BaTaN3 (Cmcm)

BaTaN3 was modelled from BaVN3 (Cmcm) by replacing V by Ta.

Our DFT code relaxed the cell in r2SCAN, with our DFT code's soft PAW datasets, plane waves to 500 eV, Gaussian smearing of 0.1 eV. A copy was also relaxed with the hybrid HSE06 (our DFT code), PBEsol (our DFT code) and the machine-learned potential PET-OMat-S.

Computing times, on virtual CPUs of a shared AMD EPYC server
Method | k-points | One run
r2SCAN (our DFT code) | 9×9×6 | 2 min on 1 CPU
PBEsol (our DFT code) | 9×9×6 | 86 s on 1 CPU
LAK (VASP) | 9×9×6 | not given
HSE06 (our DFT code) | 9×9×6 | 52 s on 12 CPUs
HSE12s (our DFT code) | 9×9×6 | 46 s on 12 CPUs
PET-OMat-S | n/a | under 1 s on 1 CPU
One run is the wall time to compute the 10-atom cell from scratch, at fixed geometry with those k-points, plus any analysis of its bands, orbitals and charges, which differs between methods.

A machine-learned potential finds that this structure, once disturbed, distorts and gains at least 28 meV per atom.

Property | r2SCAN | HSE06 | PBEsol | PET-OMat-S
Band gap (eV) | 0.40 | 1.02 | 0.00 | n/a
Formation energy (eV/atom) | −0.941 | −0.792 | −0.861 | −0.858
Volume per atom (Å³) | 17.84 | 17.83 | 17.45 | 18.13
Harmonic-mean electron mass (m_e) | 0.490 | n/a | n/a | n/a
Harmonic-mean hole mass (m_e) | 0.78 | 0.76 | n/a | n/a

In r2SCAN the gap is indirect; the valence edge is mainly N p; the conduction edge is mainly Ta d and Ba d.

At 0 K, r2SCAN finds it unstable, with imaginary vibration at the zone centre (down to 352i cm⁻¹).

The crystal is orthorhombic (Cmcm). Its primitive cell in fractional coordinates:
a, b, c = 7.1, 7.1, 6.011 Å; α, β, γ = 90°, 90°, 143.92°
N 0 0 0.5
N 0 0 0
N 0.4787 0.8347 0.75
N 0.5213 0.1653 0.25
N 0.8347 0.4787 0.25
N 0.1653 0.5213 0.75
Ta 0.9104 0.0896 0.75
Ta 0.0896 0.9104 0.25
Ba 0.6455 0.3545 0.75
Ba 0.3545 0.6455 0.25

Ta has 4 N at 1.92 to 1.93 Å.